Relaxed structures: Nd2CN2O2

Films of Nd2CN2O2 with (11-20) faces were cut to different thicknesses. Each has the bulk's composition, and bare surfaces. The in-plane lattice was held at the bulk's, and all atoms relaxed.

Nd2CN2O2 (P-3m1), spin-polarized, relaxed in r2SCAN (VASP):
{"group": "P-3m1", "cell": {"a": 3.865, "c": 8.33}, "sites": [["C", "1a", 0, 0, 0], ["N", "2c", 0, 0, 0.1477], ["Nd", "2d", "1/3", "2/3", 0.3178], ["O", "2d", "1/3", "2/3", 0.6034]]}

The (11-20) surface of Nd2CN2O2 (P-3m1), 3.8 Å film, spin-polarized, relaxed in PBEsol (our DFT code):
14
Lattice="8.207 0 0 0 6.6473 0 0 0 14.9189" pbc="T T F"
O 3.359 1.14 6.485
O 4.848 5.508 6.485
N 7.028 2.96 6.617
C 0 3.324 6.601
N 1.179 3.688 6.617
Nd 5.575 0.984 6.793
Nd 2.632 5.664 6.793
Nd 2.632 2.34 8.126
Nd 5.575 4.307 8.126
C 0 0 8.318
N 1.179 0.364 8.302
N 7.028 6.283 8.302
O 4.848 2.184 8.434
O 3.359 4.463 8.434
